Monoclinic Rb4K4SeS3 from first principles

Rb4K4SeS3 was derived from RbKS (Pnma) by replacing 25% of the S by Se in an ordered pattern.

Method
The geometry is from HSE06 (420 eV cutoff) under symmetry constraints. Values from r2SCAN and the machine-learned potential MACE-MPA-0 follow a separate relaxation.

Computing times, on virtual CPUs of a shared Intel Xeon server
Method | k-points | One run
HSE06 | 2×3×2 | 5.6 min on 1 CPU
r2SCAN | 3×5×3 | 4.9 min on 1 CPU
r2SCAN+D3(BJ)-ATM | 3×5×3 | 2.4 min on 4 CPUs
MACE-MPA-0 | n/a | under 1 s on 1 CPU
One run is the wall time to compute the 12-atom cell from scratch, at fixed geometry with those k-points, plus any analysis of its bands, orbitals and charges, which differs between methods. Semilocal runs correct the energies, forces and stresses of HSE06 for a coarse k-mesh, and a single run's time leaves them out.

The formation energy's elemental references include the S8 molecule. The HSE06 k-mesh is coarse, which can put its gap about 0.05 eV off.

Structure
The crystal is monoclinic, Pm (No. 6), with a = 8.375 Å, b = 5.044 Å, c = 9.598 Å, β = 90.4°. Its sites are Se 1b (0.763, 1/2, 0.612); S 1a (0.238, 0, 0.388), 1a (0.735, 0, 0.110), 1b (0.263, 1/2, 0.892); K 1b (0.642, 1/2, 0.932), 1a (0.354, 0, 0.074), 1a (0.859, 0, 0.418), 1b (0.155, 1/2, 0.574); Rb 1b (0.519, 1/2, 0.320), 1a (0.473, 0, 0.677), 1a (0.977, 0, 0.828), 1b (0.023, 1/2, 0.174).

Properties
Property | Method and value
Band gap (eV) | HSE06 gives 3.10, r2SCAN gives 2.75
Formation energy (eV/atom) | HSE06 gives −1.129, r2SCAN gives −1.267, MACE-MPA-0 gives −1.042
Volume per atom (Å³) | HSE06 gives 33.79, r2SCAN gives 33.39, MACE-MPA-0 gives 34.10
Bulk modulus (GPa) | MACE-MPA-0 gives 18
Harmonic-mean electron mass (m_e) | r2SCAN gives 0.312
Harmonic-mean hole mass (m_e) | r2SCAN gives 1.76

In HSE06 the gap is direct.

Stability
At 0 K, HSE06 finds no imaginary vibration at the zone centre.